Relaxed structures: SrCo2Ga2

Films of SrCo2Ga2 with (100) faces were cut to different thicknesses. Each has the bulk's composition, and bare surfaces. The in-plane lattice was held at the bulk's, and all atoms relaxed.

The (100) surface of SrCo2Ga2 (P4/nmm), 4.2 Å film, spin-polarized, relaxed in PBEsol:
10
Lattice="4.164 0 0 0 9.7234 0 0 0 15.0824" pbc="T T F"
Sr 2.082 2.512 6.054
Ga 0 5.841 6.252
Ga 2.082 7.926 6.725
Co 0 9.5 7.123
Co 2.082 5.6 7.194
Co 0 4.124 7.888
Co 2.082 0.223 7.959
Ga 0 1.797 8.357
Ga 2.082 3.882 8.83
Sr 0 7.212 9.028

The (100) surface of SrCo2Ga2 (P4/nmm), 6.2 Å film, spin-polarized, relaxed in PBEsol:
15
Lattice="4.164 0 0 0 9.7234 0 0 0 17.1647" pbc="T T F"
Sr 2.082 2.296 6.371
Ga 0 4.942 6.377
Co 2.082 6.03 6.503
Ga 2.082 8.461 6.543
Co 0 9.528 7.264
Co 2.082 0.093 8.582
Ga 0 1.654 8.582
Co 0 3.888 8.582
Ga 2.082 4.903 8.582
Sr 0 7.13 8.582
Co 0 9.528 9.901
Ga 2.082 8.461 10.622
Co 2.082 6.03 10.662
Sr 2.082 2.296 10.794
Ga 0 4.942 10.788

The (100) surface of SrCo2Ga2 (P4/nmm), 8.3 Å film, spin-polarized, relaxed in PBEsol:
20
Lattice="4.164 0 0 0 9.7234 0 0 0 19.2471" pbc="T T F"
Ga 0 5.215 5.937
Sr 2.082 2.334 6.435
Co 2.082 5.868 6.68
Ga 2.082 8.405 6.707
Co 0 9.595 7.62
Co 0 4.042 8.054
Sr 0 7.093 8.472
Ga 0 1.825 8.74
Co 2.082 0.015 8.844
Ga 2.082 4.865 8.766
Co 0 9.708 10.403
Ga 0 4.859 10.481
Ga 2.082 7.898 10.507
Sr 2.082 2.63 10.775
Co 2.082 5.681 11.193
Co 2.082 0.128 11.627
Ga 0 1.319 12.54
Co 0 3.855 12.568
Sr 0 7.389 12.812
Ga 2.082 4.508 13.311

The (100) surface of SrCo2Ga2 (P4/nmm), 10.4 Å film, spin-polarized, relaxed in PBEsol:
25
Lattice="4.164 0 0 0 9.7234 0 0 0 21.3295" pbc="T T F"
Ga 0 5.317 6.07
Sr 2.082 2.413 6.408
Ga 2.082 8.099 6.557
Co 2.082 5.744 6.792
Co 0 9.505 7.215
Co 0 3.934 8.165
Co 2.082 0.012 8.364
Ga 0 1.571 8.654
Sr 0 7.206 8.737
Ga 2.082 4.712 8.817
Co 0 0.166 10.665
Sr 2.082 2.313 10.665
Ga 0 4.708 10.665
Co 2.082 6.147 10.665
Ga 2.082 8.713 10.665
Ga 2.082 4.712 12.512
Sr 0 7.206 12.593
Ga 0 1.571 12.676
Co 2.082 0.012 12.965
Co 0 3.934 13.165
Co 0 9.505 14.115
Co 2.082 5.744 14.537
Ga 2.082 8.099 14.772
Sr 2.082 2.413 14.921
Ga 0 5.317 15.259
